Relaxed structures: Ir

Hydrostatic pressure was applied to Ir. The atoms and the lattice relaxed at each pressure.

Ir (Fm-3m), at 2.5 GPa, relaxed in PBEsol (our DFT code):
{"group": "Fm-3m", "cell": {"a": 3.822}, "sites": [["Ir", "4a", 0, 0, 0]]}

Ir (Fm-3m), at 2.5 GPa, relaxed in rev-vdW-DF2 (VASP):
{"group": "Fm-3m", "cell": {"a": 3.852}, "sites": [["Ir", "4a", 0, 0, 0]]}

Ir (Fm-3m), at 2.5 GPa, relaxed in r2SCAN (our DFT code):
{"group": "Fm-3m", "cell": {"a": 3.836}, "sites": [["Ir", "4a", 0, 0, 0]]}

Ir (Fm-3m), at 5 GPa, relaxed in PBEsol (our DFT code):
{"group": "Fm-3m", "cell": {"a": 3.814}, "sites": [["Ir", "4a", 0, 0, 0]]}

Ir (Fm-3m), at 5 GPa, relaxed in rev-vdW-DF2 (VASP):
{"group": "Fm-3m", "cell": {"a": 3.844}, "sites": [["Ir", "4a", 0, 0, 0]]}

Ir (Fm-3m), at 10 GPa, relaxed in PBEsol (our DFT code):
{"group": "Fm-3m", "cell": {"a": 3.799}, "sites": [["Ir", "4a", 0, 0, 0]]}

Ir (Fm-3m), at 10 GPa, relaxed in rev-vdW-DF2 (VASP):
{"group": "Fm-3m", "cell": {"a": 3.828}, "sites": [["Ir", "4a", 0, 0, 0]]}
